Relaxed structures: ScTlSe2

A uniaxial stress strained ScTlSe2 along [0001]. Positive strain is tensile. Indices refer to the conventional cell of the ordered crystal (R-3m). The atoms and the rest of the lattice relaxed, so that the only stress is the imposed one.

ScTlSe2 (R-3m), relaxed in PBE (CP2K):
{"group": "R-3m", "cell": {"a": 3.988, "c": 23.323}, "sites": [["Sc", "3a", 0, 0, 0], ["Se", "6c", 0, 0, 0.269], ["Tl", "3b", 0, 0, 0.5]]}

ScTlSe2 (R-3m), -1.2% uniaxial strain along [0001], relaxed in PBEsol (VASP):
{"group": "R-3m", "cell": {"a": 3.916, "c": 22.485}, "sites": [["Sc", "3a", 0, 0, 0], ["Se", "6c", 0, 0, 0.2671], ["Tl", "3b", 0, 0, 0.5]]}

ScTlSe2 (R-3m), -1.2% uniaxial strain along [0001], relaxed in r2SCAN (VASP):
{"group": "R-3m", "cell": {"a": 3.976, "c": 22.853}, "sites": [["Sc", "3a", 0, 0, 0], ["Se", "6c", 0, 0, 0.2683], ["Tl", "3b", 0, 0, 0.5]]}

ScTlSe2 (R-3m), -1.2% uniaxial strain along [0001], relaxed in PBE (CP2K):
{"group": "R-3m", "cell": {"a": 4.001, "c": 23.043}, "sites": [["Sc", "3a", 0, 0, 0], ["Se", "6c", 0, 0, 0.2688], ["Tl", "3b", 0, 0, 0.5]]}

ScTlSe2 (R-3m), -2.4% uniaxial strain along [0001], relaxed in PBEsol (VASP):
{"group": "R-3m", "cell": {"a": 3.931, "c": 22.212}, "sites": [["Sc", "3a", 0, 0, 0], ["Se", "6c", 0, 0, 0.2669], ["Tl", "3b", 0, 0, 0.5]]}

ScTlSe2 (R-3m), -2.4% uniaxial strain along [0001], relaxed in r2SCAN (VASP):
{"group": "R-3m", "cell": {"a": 3.99, "c": 22.575}, "sites": [["Sc", "3a", 0, 0, 0], ["Se", "6c", 0, 0, 0.2681], ["Tl", "3b", 0, 0, 0.5]]}

ScTlSe2 (R-3m), -2.4% uniaxial strain along [0001], relaxed in PBE (CP2K):
{"group": "R-3m", "cell": {"a": 4.015, "c": 22.763}, "sites": [["Sc", "3a", 0, 0, 0], ["Se", "6c", 0, 0, 0.2686], ["Tl", "3b", 0, 0, 0.5]]}

ScTlSe2 (R-3m), -3.6% uniaxial strain along [0001], relaxed in PBEsol (VASP):
{"group": "R-3m", "cell": {"a": 3.948, "c": 21.939}, "sites": [["Sc", "3a", 0, 0, 0], ["Se", "6c", 0, 0, 0.2667], ["Tl", "3b", 0, 0, 0.5]]}

ScTlSe2 (R-3m), -3.6% uniaxial strain along [0001], relaxed in r2SCAN (VASP):
{"group": "R-3m", "cell": {"a": 4.005, "c": 22.298}, "sites": [["Sc", "3a", 0, 0, 0], ["Se", "6c", 0, 0, 0.2679], ["Tl", "3b", 0, 0, 0.5]]}

ScTlSe2 (R-3m), -3.6% uniaxial strain along [0001], relaxed in PBE (CP2K):
{"group": "R-3m", "cell": {"a": 4.03, "c": 22.483}, "sites": [["Sc", "3a", 0, 0, 0], ["Se", "6c", 0, 0, 0.2684], ["Tl", "3b", 0, 0, 0.5]]}

ScTlSe2 (R-3m), -3.6% uniaxial strain along [0001], other dimensions held, relaxed in PBEsol (VASP):
{"group": "R-3m", "cell": {"a": 3.901, "c": 21.939}, "sites": [["Sc", "3a", 0, 0, 0], ["Se", "6c", 0, 0, 0.2662], ["Tl", "3b", 0, 0, 0.5]]}

ScTlSe2 (R-3m), -3.6% uniaxial strain along [0001], other dimensions held, relaxed in r2SCAN (VASP):
{"group": "R-3m", "cell": {"a": 3.963, "c": 22.298}, "sites": [["Sc", "3a", 0, 0, 0], ["Se", "6c", 0, 0, 0.2674], ["Tl", "3b", 0, 0, 0.5]]}

ScTlSe2 (R-3m), -3.6% uniaxial strain along [0001], other dimensions held, relaxed in PBE (CP2K):
{"group": "R-3m", "cell": {"a": 3.988, "c": 22.483}, "sites": [["Sc", "3a", 0, 0, 0], ["Se", "6c", 0, 0, 0.2679], ["Tl", "3b", 0, 0, 0.5]]}
